Relaxed structures: In2PAs

In In2PAs, every In atom was replaced by Al or Ga. Each began in the structure of In2PAs, and the atoms and the lattice relaxed within its symmetry.

In2PAs (Pmn21), relaxed in r2SCAN+D3(BJ)-ATM (our DFT code):
{"group": "Pmn2_1", "cell": {"a": 4.233, "b": 8.471, "c": 5.974}, "sites": [["As", "2a", 0, 0.1283, 0.9993], ["In", "2a", 0, 0.3807, 0.7425], ["In", "2a", 0, 0.869, 0.7577], ["P", "2a", 0, 0.6212, 0.0005]]}

Al2PAs (Pmn21), relaxed in LDA (GPAW):
{"group": "Pmn2_1", "cell": {"a": 3.915, "b": 7.836, "c": 5.528}, "sites": [["Al", "2a", 0, 0.3813, 0.7421], ["Al", "2a", 0, 0.8685, 0.7582], ["As", "2a", 0, 0.1287, 0.9994], ["P", "2a", 0, 0.621, 0.0003]]}

Al2PAs (Pmn21), relaxed in r2SCAN+D3(BJ)-ATM (our DFT code):
{"group": "Pmn2_1", "cell": {"a": 3.93, "b": 7.866, "c": 5.552}, "sites": [["Al", "2a", 0, 0.3811, 0.7424], ["Al", "2a", 0, 0.8687, 0.7579], ["As", "2a", 0, 0.1285, 0.9995], ["P", "2a", 0, 0.6212, 0.0003]]}

Ga2PAs (Pmn21), relaxed in LDA (GPAW):
{"group": "Pmn2_1", "cell": {"a": 3.915, "b": 7.833, "c": 5.52}, "sites": [["As", "2a", 0, 0.1284, 0.9996], ["Ga", "2a", 0, 0.3811, 0.7423], ["Ga", "2a", 0, 0.8686, 0.7579], ["P", "2a", 0, 0.6212, 0.0002]]}

Ga2PAs (Pmn21), relaxed in r2SCAN+D3(BJ)-ATM (our DFT code):
{"group": "Pmn2_1", "cell": {"a": 3.917, "b": 7.838, "c": 5.528}, "sites": [["As", "2a", 0, 0.1285, 0.9997], ["Ga", "2a", 0, 0.3815, 0.7419], ["Ga", "2a", 0, 0.8682, 0.7584], ["P", "2a", 0, 0.6211, 0.0001]]}

Ga2PAs (Pmn21), held on the lattice of In2PAs, relaxed in LDA (GPAW):
{"group": "Pmn2_1", "cell": {"a": 4.184, "b": 8.374, "c": 5.9}, "sites": [["As", "2a", 0, 0.1281, 0.0005], ["Ga", "2a", 0, 0.3815, 0.7433], ["Ga", "2a", 0, 0.8679, 0.7573], ["P", "2a", 0, 0.6215, 0.9989]]}

Ga2PAs (Pmn21), held on the lattice of In2PAs, relaxed in r2SCAN+D3(BJ)-ATM (our DFT code):
{"group": "Pmn2_1", "cell": {"a": 4.233, "b": 8.471, "c": 5.974}, "sites": [["As", "2a", 0, 0.1282, 0.0007], ["Ga", "2a", 0, 0.382, 0.7434], ["Ga", "2a", 0, 0.8674, 0.7575], ["P", "2a", 0, 0.6214, 0.9984]]}
